Relaxed structures: Ti2ZrN3

In Ti2ZrN3, one Ti atom in 10 was replaced by Na, Nb or Sn. All runs used one cell of 30 atoms, in which the atoms and the lattice relaxed.

Ti2ZrN3 (I4/mmm), relaxed in PBEsol (VASP):
{"group": "I4/mmm", "cell": {"a": 3.08, "c": 13.01}, "sites": [["N", "2b", 0, 0, 0.5], ["N", "4e", 0, 0, 0.1702], ["Ti", "4e", 0, 0, 0.3269], ["Zr", "2a", 0, 0, 0]]}

Na substituting for Ti in Ti2ZrN3 (I4/mmm), 1 in 10, relaxed in PBEsol (VASP):
{"group": "I4", "cell": {"a": 6.903, "c": 13.068}, "sites": [["N", "2a", 0, 0, 0.2361], ["N", "2a", 0, 0, 0.5718], ["N", "2a", 0, 0, 0.8902], ["N", "8c", 0.0997, 0.7001, 0.4], ["N", "8c", 0.0999, 0.6999, 0.73], ["N", "8c", 0.1025, 0.6863, 0.0706], ["Na", "2a", 0, 0, 0.0666], ["Ti", "2a", 0, 0, 0.7257], ["Ti", "8c", 0.0981, 0.7025, 0.2262], ["Ti", "8c", 0.1067, 0.6995, 0.5737], ["Zr", "2a", 0, 0, 0.4048], ["Zr", "8c", 0.1004, 0.6997, 0.9007]]}

Nb substituting for Ti in Ti2ZrN3 (I4/mmm), 1 in 10, relaxed in PBEsol (VASP):
{"group": "I4", "cell": {"a": 6.899, "c": 13.05}, "sites": [["N", "2a", 0, 0, 0.2338], ["N", "2a", 0, 0, 0.5705], ["N", "2a", 0, 0, 0.8965], ["N", "8c", 0.1003, 0.6997, 0.3998], ["N", "8c", 0.1004, 0.6995, 0.73], ["N", "8c", 0.1025, 0.6946, 0.07], ["Nb", "2a", 0, 0, 0.0722], ["Ti", "2a", 0, 0, 0.7269], ["Ti", "8c", 0.1003, 0.6994, 0.2269], ["Ti", "8c", 0.1005, 0.6989, 0.5733], ["Zr", "2a", 0, 0, 0.4014], ["Zr", "8c", 0.1004, 0.6996, 0.8996]]}

Sn substituting for Ti in Ti2ZrN3 (I4/mmm), 1 in 10, relaxed in PBEsol (VASP):
{"group": "I4", "cell": {"a": 6.942, "c": 13.095}, "sites": [["N", "2a", 0, 0, 0.2317], ["N", "2a", 0, 0, 0.5692], ["N", "2a", 0, 0, 0.8995], ["N", "8c", 0.1004, 0.6962, 0.0705], ["N", "8c", 0.1005, 0.6997, 0.4014], ["N", "8c", 0.1027, 0.6998, 0.7284], ["Sn", "2a", 0, 0, 0.0715], ["Ti", "2a", 0, 0, 0.7254], ["Ti", "8c", 0.0955, 0.7125, 0.5728], ["Ti", "8c", 0.1106, 0.689, 0.2313], ["Zr", "2a", 0, 0, 0.4], ["Zr", "8c", 0.1021, 0.6964, 0.8962]]}

Sn substituting for Ti in Ti2ZrN3 (I4/mmm), 1 in 10, relaxed in r2SCAN (VASP):
{"group": "I4", "cell": {"a": 6.989, "c": 13.202}, "sites": [["N", "2a", 0, 0, 0.2312], ["N", "2a", 0, 0, 0.5683], ["N", "2a", 0, 0, 0.9014], ["N", "8c", 0.1002, 0.6997, 0.4014], ["N", "8c", 0.1003, 0.6984, 0.07], ["N", "8c", 0.1026, 0.6991, 0.7288], ["Sn", "2a", 0, 0, 0.0718], ["Ti", "2a", 0, 0, 0.725], ["Ti", "8c", 0.0952, 0.7128, 0.5739], ["Ti", "8c", 0.1121, 0.6891, 0.2307], ["Zr", "2a", 0, 0, 0.3992], ["Zr", "8c", 0.1022, 0.6963, 0.8959]]}
